Relaxed structures: TiCuAl3

In TiCuAl3, one Cu atom in 6 was replaced by Zn, Rh or Ag. All runs used one cell of 30 atoms, in which the atoms and the lattice relaxed.

Zn substituting for Cu in TiCuAl3 (P3m1), 1 in 6, relaxed in PBEsol (VASP):
{"group": "P31m", "cell": {"a": 7.241, "c": 10.826}, "sites": [["Al", "1a", 0, 0, 0.3107], ["Al", "1a", 0, 0, 0.7948], ["Al", "2b", "1/3", "2/3", 0.3066], ["Al", "2b", "1/3", "2/3", 0.8089], ["Al", "3c", 0, 0.3322, 0.5322], ["Al", "3c", 0, 0.3423, 0.0277], ["Al", "3c", 0, 0.6634, 0.6785], ["Al", "3c", 0, 0.6636, 0.1799], ["Cu", "1a", 0, 0, 0.555], ["Cu", "2b", "1/3", "2/3", 0.0608], ["Cu", "2b", "1/3", "2/3", 0.5614], ["Ti", "3c", 0, 0.6641, 0.4258], ["Ti", "3c", 0, 0.6763, 0.9246], ["Zn", "1a", 0, 0, 0.0583]]}

Rh substituting for Cu in TiCuAl3 (P3m1), 1 in 6, relaxed in PBEsol (VASP):
{"group": "P31m", "cell": {"a": 7.235, "c": 10.807}, "sites": [["Al", "1a", 0, 0, 0.1879], ["Al", "1a", 0, 0, 0.7005], ["Al", "2b", "1/3", "2/3", 0.1976], ["Al", "2b", "1/3", "2/3", 0.6983], ["Al", "3c", 0, 0.333, 0.4667], ["Al", "3c", 0, 0.3334, 0.9659], ["Al", "3c", 0, 0.6681, 0.8225], ["Al", "3c", 0, 0.6687, 0.3213], ["Cu", "1a", 0, 0, 0.4355], ["Cu", "2b", "1/3", "2/3", 0.4424], ["Cu", "2b", "1/3", "2/3", 0.9426], ["Rh", "1a", 0, 0, 0.9365], ["Ti", "3c", 0, 0.6577, 0.0754], ["Ti", "3c", 0, 0.6657, 0.5741]]}

Ag substituting for Cu in TiCuAl3 (P3m1), 1 in 6, relaxed in PBEsol (VASP):
{"group": "P31m", "cell": {"a": 7.261, "c": 10.853}, "sites": [["Ag", "1a", 0, 0, 0.9283], ["Al", "1a", 0, 0, 0.2001], ["Al", "1a", 0, 0, 0.6854], ["Al", "2b", "1/3", "2/3", 0.1948], ["Al", "2b", "1/3", "2/3", 0.6948], ["Al", "3c", 0, 0.3317, 0.4679], ["Al", "3c", 0, 0.3412, 0.9728], ["Al", "3c", 0, 0.6595, 0.8201], ["Al", "3c", 0, 0.665, 0.3223], ["Cu", "1a", 0, 0, 0.4416], ["Cu", "2b", "1/3", "2/3", 0.4413], ["Cu", "2b", "1/3", "2/3", 0.9402], ["Ti", "3c", 0, 0.6626, 0.5738], ["Ti", "3c", 0, 0.6675, 0.0773]]}
